Crystal record: V2PdAg (P4/mmm)

V2PdAg was built from V2PdCu (P4/mmm) by replacing Cu by Ag.

Structure relaxed by r2SCAN in our DFT code. Also run on that structure: RPA@r2SCAN (VASP). Relaxed separately: the hybrid HSE06 (our DFT code) and PBEsol (our DFT code).

Computing times, on virtual CPUs of a shared AMD EPYC server
Method | k-points | One run
r2SCAN (our DFT code) | 11×11×10 | 29 s on 1 CPU
r2SCAN (VASP) | 11×11×10 | not given
PBEsol (our DFT code) | 11×11×10 | 18 s on 1 CPU
r2SCAN+SOC (our DFT code) | 11×11×10 | 92 s on 1 CPU
MS1 (VASP) | 11×11×10 | not given
HSE06 (our DFT code) | 9×9×8 | 41 s on 4 CPUs
HSEsol (our DFT code) | 9×9×8 | 34 s on 4 CPUs
RPA@r2SCAN (VASP) | n/a | not given
PBEsol+DMFT (w2dynamics) | 16×16×14 | not given
One run is the wall time to compute the 4-atom cell from scratch, at fixed geometry with those k-points, plus any analysis of its bands, orbitals and charges, which differs between methods. The RPA's time for a cell covers about twenty starts of its program, on the primitive cell and several k-meshes, which count as one run. DMFT's k-points and times are for primitive cells, which can have fewer atoms, and one run covers its bands and all the iterations of its loop.

The RPA's numerical error is about 5 meV per atom in a crystal with a clear gap and 15 in one without, or at times three times that, so it doesn't resolve smaller differences. The Fermi velocity is from interpolated bands, which at times puts it 10 to 20% too low. HSE06 tends to make a metal's bands too wide and its moments too large, so a GGA is often nearer to measurement. The density of states is a broadened average over interpolated bands, and can be 20% or more from the value at the Fermi level itself.

The crystal is tetragonal (P4/mmm). Its primitive cell in fractional coordinates:
a, b, c = 3.763, 3.763, 4.08 Å; α, β, γ = 90°, 90°, 90°
V 0 0.5 0.5
V 0.5 0 0.5
Ag 0.5 0.5 0
Pd 0 0 0

Property | r2SCAN | HSE06 | PBEsol | RPA@r2SCAN
Formation energy (eV/atom) | 0.151 | 0.166 | 0.105 | 0.084
Volume per atom (Å³) | 14.45 | 14.36 | 14.14 | n/a
Bulk modulus (GPa) | 185 | 186 | 194 | n/a
Density of states at E_F (states/eV per atom) | 0.94 | 0.67 | 1.04 | n/a
Shear modulus (GPa) | 76 | 80 | 83 | n/a
Highest phonon at Γ (cm⁻¹) | n/a | 242 | 243 | n/a
Mean Fermi velocity (10⁵ m/s) | 3.0 | 4.0 | 2.9 | n/a

It has no band gap in r2SCAN, and the states at the Fermi level are mainly V d. It has none in HSE06 or HSEsol either. Dynamical mean-field theory (PBEsol+DMFT in w2dynamics; U = 5.1 eV and J = 0.7 eV on Pd d; U = 4.9 eV and J = 0.64 eV on V d) describes the paramagnet at 600 K. Such results depend on U and J. The paramagnet is a Fermi liquid. It has a mass enhancement of 1.8 and unscreened d moments of up to 0.9 μB.

At 0 K, PBEsol finds no imaginary vibration at the zone centre. In r2SCAN it is unstable against its elements.